Trigonal V6GaSn4 from first principles

The starting structure is that of LiFe6Ge4 (R-3m), with Fe replaced by V, Li replaced by Ga, and Ge replaced by Sn.

Method
VASP relaxed the atoms and the lattice in PBE, with PBE PAW potentials (V_pv, Ga_d, Sn_d), a 520 eV cutoff, Gaussian smearing of 0.1 eV and 6×6×6 k-points along the computed cell's own vectors. The spins are collinear and spin–orbit coupling is left out, so no moment has an orbital part. An atom's moment is the part within a sphere round it, so the atoms' moments needn't add up to the cell's.

Computing times, on virtual CPUs of a shared Intel Xeon server
Method | k-points | Work | Runs | Total CPU time
PBE (VASP) | 6×6×6 | 1 cell of 11 atoms, relaxed | 6 | 17 h
A total includes any relaxation, mostly from another method's geometry, and further runs for band edges, spin states, other properties or references, whose cells and meshes can differ.

A machine-learned potential finds that the relaxed structure, once disturbed, distorts and gains about 44 meV per atom or more. The PBE formation energy is against the pure elements, each relaxed by the same method, and has no fitted corrections. In a test on known compounds, such values lay typically 0.05 eV per atom from measured enthalpies, and over 0.18 in one case of ten.

Structure
The crystal is trigonal (R-3m). Its 11-atom cell in JSON:
{"lattice_angstrom": [[-2.7997, 4.8493, 0.0], [2.7997, 4.8493, 0.0], [-2.7997, -1.6164, -7.2383]], "species": ["V", "V", "V", "V", "V", "V", "Ga", "Sn", "Sn", "Sn", "Sn"], "fractional": [[0.1503, 0.2581, 0.6664], [0.4083, 0.7419, 0.3336], [0.4083, 0.1833, 0.3336], [0.8497, 0.7419, 0.3336], [0.5917, 0.8167, 0.6664], [0.5917, 0.2581, 0.6664], [0.0, 0.0, 0.0], [0.8776, 0.2447, 0.3671], [0.6711, 0.6579, 0.9868], [0.3289, 0.3421, 0.0132], [0.1224, 0.7553, 0.6329]]}

Spin moments in μB, in the same order of atoms:
PBE: 0.00 0.00 0.00 0.00 0.00 0.00 0.00 0.00 0.00 0.00 0.00

Results
Property | Method and value
Net spin moment of the 11-atom cell | PBE gives 0.00 μB
Formation energy | PBE gives 0.085 eV/atom
Volume | PBE gives 17.87 Å³ per atom

In PBE the state given has no atom with a moment of 0.1 μB or more, and no gap or one of under 0.1 eV. Its spins started with sizes of 2.5 μB on V. The crystal was first relaxed from a start with parallel spins, and two other patterns of signs were then tried at that geometry. Both ended with much the same moments as the first. An order that wasn't tried may lie lower. The relaxation kept the symmetry of the atoms and their starting spins. Any distortions of under 0.02 Å were then averaged out.

As the formation energy is positive, the crystal is unstable against its elements in this method.